Relaxed structures: Sr2TiO4

Biaxial strain was applied to Sr2TiO4 in the (110) plane. Positive strain is tensile. Indices refer to the conventional cell of the ordered crystal (I4/mmm). The atoms and the rest of the lattice relaxed, so that the only stress is the imposed one.

Sr2TiO4 (I4/mmm), relaxed in PW91 (SIESTA):
{"group": "I4/mmm", "cell": {"a": 3.921, "c": 12.691}, "sites": [["O", "4c", 0, 0.5, 0], ["O", "4e", 0, 0, 0.158], ["Sr", "4e", 0, 0, 0.3544], ["Ti", "2a", 0, 0, 0]]}

Sr2TiO4 (I4/mmm), -2% biaxial strain in the (110) plane, relaxed in PBE (VASP):
{"group": "Fmmm", "cell": {"a": 5.439, "b": 5.625, "c": 12.426}, "sites": [["O", "8e", 0.25, 0.25, 0], ["O", "8i", 0, 0, 0.1594], ["Sr", "8i", 0, 0, 0.3549], ["Ti", "4a", 0, 0, 0]]}

Sr2TiO4 (I4/mmm), -2% biaxial strain in the (110) plane, relaxed in LAK (VASP):
{"group": "Fmmm", "cell": {"a": 5.437, "b": 5.623, "c": 12.451}, "sites": [["O", "8e", 0.25, 0.25, 0], ["O", "8i", 0, 0, 0.1592], ["Sr", "8i", 0, 0, 0.3545], ["Ti", "4a", 0, 0, 0]]}

Sr2TiO4 (I4/mmm), -2% biaxial strain in the (110) plane, relaxed in PW91 (SIESTA):
{"group": "Fmmm", "cell": {"a": 5.434, "b": 5.616, "c": 12.437}, "sites": [["O", "8e", 0.25, 0.25, 0], ["O", "8i", 0, 0, 0.1593], ["Sr", "8i", 0, 0, 0.3546], ["Ti", "4a", 0, 0, 0]]}

Sr2TiO4 (I4/mmm), -1% biaxial strain in the (110) plane, relaxed in PBE (VASP):
{"group": "Fmmm", "cell": {"a": 5.494, "b": 5.587, "c": 12.553}, "sites": [["O", "8e", 0.25, 0.25, 0], ["O", "8i", 0, 0, 0.1587], ["Sr", "8i", 0, 0, 0.3547], ["Ti", "4a", 0, 0, 0]]}

Sr2TiO4 (I4/mmm), -1% biaxial strain in the (110) plane, relaxed in LAK (VASP):
{"group": "Fmmm", "cell": {"a": 5.493, "b": 5.585, "c": 12.578}, "sites": [["O", "8e", 0.25, 0.25, 0], ["O", "8i", 0, 0, 0.1586], ["Sr", "8i", 0, 0, 0.3543], ["Ti", "4a", 0, 0, 0]]}

Sr2TiO4 (I4/mmm), -1% biaxial strain in the (110) plane, relaxed in PW91 (SIESTA):
{"group": "Fmmm", "cell": {"a": 5.489, "b": 5.58, "c": 12.564}, "sites": [["O", "8e", 0.25, 0.25, 0], ["O", "8i", 0, 0, 0.1586], ["Sr", "8i", 0, 0, 0.3545], ["Ti", "4a", 0, 0, 0]]}

Sr2TiO4 (I4/mmm), +1% biaxial strain in the (110) plane, relaxed in PBE (VASP):
{"group": "Fmmm", "cell": {"a": 5.514, "b": 5.605, "c": 12.806}, "sites": [["O", "8e", 0.25, 0.25, 0], ["O", "8i", 0, 0, 0.1573], ["Sr", "8i", 0, 0, 0.3548], ["Ti", "4a", 0, 0, 0]]}

Sr2TiO4 (I4/mmm), +1% biaxial strain in the (110) plane, relaxed in LAK (VASP):
{"group": "Fmmm", "cell": {"a": 5.514, "b": 5.604, "c": 12.833}, "sites": [["O", "8e", 0.25, 0.25, 0], ["O", "8i", 0, 0, 0.1572], ["Sr", "8i", 0, 0, 0.3543], ["Ti", "4a", 0, 0, 0]]}

Sr2TiO4 (I4/mmm), +1% biaxial strain in the (110) plane, relaxed in PW91 (SIESTA):
{"group": "Fmmm", "cell": {"a": 5.513, "b": 5.6, "c": 12.818}, "sites": [["O", "8e", 0.25, 0.25, 0], ["O", "8i", 0, 0, 0.1572], ["Sr", "8i", 0, 0, 0.3545], ["Ti", "4a", 0, 0, 0]]}

Sr2TiO4 (I4/mmm), +2% biaxial strain in the (110) plane, relaxed in PBE (VASP):
{"group": "Fmmm", "cell": {"a": 5.481, "b": 5.661, "c": 12.933}, "sites": [["O", "8e", 0.25, 0.25, 0], ["O", "8i", 0, 0, 0.1565], ["Sr", "8i", 0, 0, 0.3549], ["Ti", "4a", 0, 0, 0]]}

Sr2TiO4 (I4/mmm), +2% biaxial strain in the (110) plane, relaxed in PBEsol (GPAW):
{"group": "Fmmm", "cell": {"a": 5.416, "b": 5.596, "c": 12.771}, "sites": [["O", "8e", 0.25, 0.25, 0], ["O", "8i", 0, 0, 0.1571], ["Sr", "8i", 0, 0, 0.355], ["Ti", "4a", 0, 0, 0]]}

Sr2TiO4 (I4/mmm), +2% biaxial strain in the (110) plane, relaxed in LAK (VASP):
{"group": "Fmmm", "cell": {"a": 5.48, "b": 5.659, "c": 12.96}, "sites": [["O", "8e", 0.25, 0.25, 0], ["O", "8i", 0, 0, 0.1565], ["Sr", "8i", 0, 0, 0.3544], ["Ti", "4a", 0, 0, 0]]}

Sr2TiO4 (I4/mmm), +2% biaxial strain in the (110) plane, relaxed in PW91 (SIESTA):
{"group": "Fmmm", "cell": {"a": 5.48, "b": 5.656, "c": 12.944}, "sites": [["O", "8e", 0.25, 0.25, 0], ["O", "8i", 0, 0, 0.1564], ["Sr", "8i", 0, 0, 0.3547], ["Ti", "4a", 0, 0, 0]]}

Sr2TiO4 (I4/mmm), +2% biaxial strain in the (110) plane, other dimensions held, relaxed in PBE (VASP):
{"group": "Fmmm", "cell": {"a": 5.55, "b": 5.661, "c": 12.933}, "sites": [["O", "8e", 0.25, 0.25, 0], ["O", "8i", 0, 0, 0.1562], ["Sr", "8i", 0, 0, 0.3554], ["Ti", "4a", 0, 0, 0]]}

Sr2TiO4 (I4/mmm), +2% biaxial strain in the (110) plane, other dimensions held, relaxed in LAK (VASP):
{"group": "Fmmm", "cell": {"a": 5.548, "b": 5.659, "c": 12.96}, "sites": [["O", "8e", 0.25, 0.25, 0], ["O", "8i", 0, 0, 0.1562], ["Sr", "8i", 0, 0, 0.3549], ["Ti", "4a", 0, 0, 0]]}

Sr2TiO4 (I4/mmm), +2% biaxial strain in the (110) plane, other dimensions held, relaxed in PW91 (SIESTA):
{"group": "Fmmm", "cell": {"a": 5.545, "b": 5.656, "c": 12.944}, "sites": [["O", "8e", 0.25, 0.25, 0], ["O", "8i", 0, 0, 0.1562], ["Sr", "8i", 0, 0, 0.3552], ["Ti", "4a", 0, 0, 0]]}
